Computed properties of HfIrGe (P-6m2)

The starting structure is a calculated one from the Alexandria database (agm001258715).

Method
r2SCAN: meta-GGA DFT (our DFT code), gave the structure
HSE06: hybrid DFT (our DFT code), relaxed for itself

Computing times, on virtual CPUs of a shared AMD EPYC server
Method | k-points | One run
r2SCAN (our DFT code) | 9×9×11 | 27 s on 1 CPU
mBEEF (VASP) | 9×9×11 | not given
rSCAN (GPAW) | 9×9×11 | not given
HSE06 (our DFT code) | 7×7×9 | 43 s on 2 CPUs
HISS+SOC (our DFT code) | 7×7×9 | 94 s on 8 CPUs
RPA@r2SCAN (VASP) | n/a | not given
One run is the wall time to compute the 3-atom cell from scratch, at fixed geometry with those k-points, plus any analysis of its bands, orbitals and charges, which differs between methods. The RPA's time for a cell covers about twenty starts of its program, on the primitive cell and several k-meshes, which count as one run.

The plasma energy is the unscreened one, from the bands' slopes on the Fermi surface, which was sampled on a fine grid of its own, and not on the k-mesh. It is not the plasmon's energy, which is shifted by transitions between bands. Among metals that have been measured, Drude fits to optical data mostly come within 10% of such values for simple and noble metals. They are up to about 40% lower for transition metals and their compounds, and lower still for strongly correlated ones. The mean over directions is a root mean square. Spin-orbit coupling can matter with Hf and Ir: in tests on metals with 5d elements, it lowered the plasma energy by 5% typically and 17% at most. The product ρλ of resistivity and mean free path follows from the Fermi surface alone, which was sampled on a fine grid of its own, and not on the k-mesh. It assumes one mean free path λ for all electrons, and gives neither ρ nor λ by itself. The smaller it is, the less resistivity a thin film's or wire's surfaces add. As a guide to real films it is rough: among metals that have been measured, fits to resistivity against thickness match it for some, and are larger for most, at times tenfold. The mean over directions is a harmonic one, and can be far from the value in any one direction: here the values in the basal plane and along c differ by a factor of up to 2.0. Spin-orbit coupling can matter with Hf and Ir: in tests on W and Pt, it raised ρλ by 10 to 25%. HSE06 tends to make a metal's bands too wide and its moments too large, so a GGA is often nearer to measurement.

Properties
Property | Method and value
Formation energy (eV/atom) | r2SCAN gives −0.816, HSE06 gives −0.909
Volume per atom (Å³) | r2SCAN gives 16.46, HSE06 gives 16.40
Drude plasma energy (mean over directions), in eV | r2SCAN gives 4.98
Resistivity times mean free path, ρλ (mean over directions), in 10⁻¹⁶ Ω m² | r2SCAN gives 10.4

It has no band gap in r2SCAN, and the states at the Fermi level are mainly Hf d and Ir d. It has none in HSE06 or HISS+SOC either.

Experiment
A sample of this composition has been made, with a cell that fits Pnma (Meena et al., 2025).

Stability
At 0 K, PBEsol in our DFT code finds an imaginary vibration in a supercell of 192 atoms, which may only come from too few k-points, though PBEsol in the program VASP finds no imaginary vibration at the zone centre. The RPA's numerical error is about 5 meV per atom in a crystal with a clear gap and 15 in one without, or at times three times that, so it doesn't resolve smaller differences. In RPA@r2SCAN (VASP), at the r2SCAN geometry, this crystal's formation energy from the elements is −0.796 eV/atom.

Structure
The crystal is hexagonal (P-6m2). Its primitive cell in POSCAR format:
HfIrGe
1.0
4.3285 0 0
-2.1643 3.7486 0
0 0 3.0438
Ge Hf Ir
1 1 1
Direct
0.6667 0.3333 0.5
0 0 0
0.3333 0.6667 0.5